Relaxed structures: Ga5AlN2As4

In Ga5AlN2As4, a fraction x of the N atoms was replaced by P. Every composition used one cell of 12 atoms with 2 of these sites, and the atoms and the lattice relaxed.

Ga5AlPNAs4 (Cm), relaxed in PBEsol (VASP):
{"group": "Cm", "cell": {"a": 16.603, "b": 3.851, "c": 7.735, "beta": 103.29}, "sites": [["Al", "2a", 0.1602, 0.5, 0.3353], ["As", "2a", 0.0745, 0.5, 0.5506], ["As", "2a", 0.0824, 0.5, 0.0242], ["As", "2a", 0.2524, 0, 0.3902], ["As", "2a", 0.4186, 0.5, 0.2087], ["Ga", "2a", 0.1767, 0.5, 0.8263], ["Ga", "2a", 0.3306, 0, 0.1629], ["Ga", "2a", 0.3533, 0, 0.6819], ["Ga", "2a", 0.4854, 0.5, 0.5331], ["Ga", "2a", 0.4902, 0.5, 0.9562], ["N", "2a", 0.4163, 0.5, 0.7118], ["P", "2a", 0.2594, 0, 0.8688]]}

Ga5AlP2As4 (Cm), relaxed in PBEsol (VASP):
{"group": "Cm", "cell": {"a": 17.224, "b": 3.952, "c": 7.91, "beta": 103.26}, "sites": [["Al", "2a", 0.3345, 0, 0.6654], ["As", "2a", 0.0834, 0, 0.7941], ["As", "2a", 0.2491, 0.5, 0.622], ["As", "2a", 0.4153, 0, 0.9627], ["As", "2a", 0.4183, 0, 0.4545], ["Ga", "2a", 0.0007, 0, 0.0085], ["Ga", "2a", 0.0038, 0, 0.4933], ["Ga", "2a", 0.1646, 0.5, 0.326], ["Ga", "2a", 0.1686, 0.5, 0.8406], ["Ga", "2a", 0.3281, 0, 0.1666], ["P", "2a", 0.0852, 0, 0.2896], ["P", "2a", 0.2485, 0.5, 0.1268]]}
